Relaxed structures: Sr2AlAsO6

A uniaxial stress strained Sr2AlAsO6 along [111]. Positive strain is tensile. Indices refer to the conventional cell of the ordered crystal (Fm-3m). The atoms and the rest of the lattice relaxed, so that the only stress is the imposed one.

Sr2AlAsO6 (Fm-3m), relaxed in r2SCAN (our DFT code):
{"group": "Fm-3m", "cell": {"a": 7.544}, "sites": [["Al", "4b", 0, 0, 0.5], ["As", "4a", 0, 0, 0], ["O", "24e", 0, 0, 0.2446], ["Sr", "8c", 0.25, 0.25, 0.25]]}

Sr2AlAsO6 (Fm-3m), relaxed in PBEsol (VASP):
{"group": "Fm-3m", "cell": {"a": 7.55}, "sites": [["Al", "4b", 0, 0, 0.5], ["As", "4a", 0, 0, 0], ["O", "24e", 0, 0, 0.2455], ["Sr", "8c", 0.25, 0.25, 0.25]]}

Sr2AlAsO6 (Fm-3m), relaxed in r2SCAN+D3(BJ)-ATM (our DFT code):
{"group": "Fm-3m", "cell": {"a": 7.527}, "sites": [["Al", "4b", 0, 0, 0.5], ["As", "4a", 0, 0, 0], ["O", "24e", 0, 0, 0.2447], ["Sr", "8c", 0.25, 0.25, 0.25]]}

Sr2AlAsO6 (Fm-3m), -1% uniaxial strain along [111], relaxed in r2SCAN (our DFT code):
{"group": "R-3m", "cell": {"a": 5.342, "c": 12.935}, "sites": [["Al", "3b", 0, 0, 0.5], ["As", "3a", 0, 0, 0], ["O", "18h", 0.0073, 0.5037, 0.7484], ["Sr", "6c", 0, 0, 0.25]]}

Sr2AlAsO6 (Fm-3m), -1% uniaxial strain along [111], relaxed in PBEsol (VASP):
{"group": "R-3m", "cell": {"a": 5.347, "c": 12.946}, "sites": [["Al", "3b", 0, 0, 0.5], ["As", "3a", 0, 0, 0], ["O", "18h", 0.0061, 0.5031, 0.7487], ["Sr", "6c", 0, 0, 0.25]]}

Sr2AlAsO6 (Fm-3m), -1% uniaxial strain along [111], relaxed in r2SCAN+D3(BJ)-ATM (our DFT code):
{"group": "R-3m", "cell": {"a": 5.33, "c": 12.907}, "sites": [["Al", "3b", 0, 0, 0.5], ["As", "3a", 0, 0, 0], ["O", "18h", 0.0072, 0.5036, 0.7484], ["Sr", "6c", 0, 0, 0.25]]}

Sr2AlAsO6 (Fm-3m), +1% uniaxial strain along [111], relaxed in r2SCAN (our DFT code):
{"group": "R-3m", "cell": {"a": 5.326, "c": 13.196}, "sites": [["Al", "3b", 0, 0, 0.5], ["As", "3a", 0, 0, 0], ["O", "18h", 0.0069, 0.5035, 0.748], ["Sr", "6c", 0, 0, 0.25]]}

Sr2AlAsO6 (Fm-3m), +1% uniaxial strain along [111], relaxed in PBEsol (VASP):
{"group": "R-3m", "cell": {"a": 5.33, "c": 13.208}, "sites": [["Al", "3b", 0, 0, 0.5], ["As", "3a", 0, 0, 0], ["O", "18h", 0.0057, 0.5029, 0.7483], ["Sr", "6c", 0, 0, 0.25]]}

Sr2AlAsO6 (Fm-3m), +1% uniaxial strain along [111], relaxed in r2SCAN+D3(BJ)-ATM (our DFT code):
{"group": "R-3m", "cell": {"a": 5.315, "c": 13.167}, "sites": [["Al", "3b", 0, 0, 0.5], ["As", "3a", 0, 0, 0], ["O", "18h", 0.0068, 0.5034, 0.748], ["Sr", "6c", 0, 0, 0.25]]}

Sr2AlAsO6 (Fm-3m), +2% uniaxial strain along [111], relaxed in r2SCAN (our DFT code):
{"group": "R-3m", "cell": {"a": 5.319, "c": 13.327}, "sites": [["Al", "3b", 0, 0, 0.5], ["As", "3a", 0, 0, 0], ["O", "18h", 0.0067, 0.5034, 0.7478], ["Sr", "6c", 0, 0, 0.2501]]}

Sr2AlAsO6 (Fm-3m), +2% uniaxial strain along [111], relaxed in PBEsol (VASP):
{"group": "R-3m", "cell": {"a": 5.323, "c": 13.339}, "sites": [["Al", "3b", 0, 0, 0.5], ["As", "3a", 0, 0, 0], ["O", "18h", 0.0055, 0.5027, 0.7481], ["Sr", "6c", 0, 0, 0.2501]]}

Sr2AlAsO6 (Fm-3m), +2% uniaxial strain along [111], relaxed in r2SCAN+D3(BJ)-ATM (our DFT code):
{"group": "R-3m", "cell": {"a": 5.307, "c": 13.298}, "sites": [["Al", "3b", 0, 0, 0.5], ["As", "3a", 0, 0, 0], ["O", "18h", 0.0066, 0.5033, 0.7478], ["Sr", "6c", 0, 0, 0.2501]]}

Sr2AlAsO6 (Fm-3m), +2% uniaxial strain along [111], other dimensions held, relaxed in r2SCAN (our DFT code):
{"group": "R-3m", "cell": {"a": 5.334, "c": 13.327}, "sites": [["Al", "3b", 0, 0, 0.5], ["As", "3a", 0, 0, 0], ["O", "18h", 0.0069, 0.5035, 0.7478], ["Sr", "6c", 0, 0, 0.2501]]}

Sr2AlAsO6 (Fm-3m), +2% uniaxial strain along [111], other dimensions held, relaxed in PBEsol (VASP):
{"group": "R-3m", "cell": {"a": 5.339, "c": 13.339}, "sites": [["Al", "3b", 0, 0, 0.5], ["As", "3a", 0, 0, 0], ["O", "18h", 0.0057, 0.5028, 0.7481], ["Sr", "6c", 0, 0, 0.2501]]}

Sr2AlAsO6 (Fm-3m), +2% uniaxial strain along [111], other dimensions held, relaxed in r2SCAN+D3(BJ)-ATM (our DFT code):
{"group": "R-3m", "cell": {"a": 5.322, "c": 13.298}, "sites": [["Al", "3b", 0, 0, 0.5], ["As", "3a", 0, 0, 0], ["O", "18h", 0.0068, 0.5034, 0.7478], ["Sr", "6c", 0, 0, 0.2501]]}
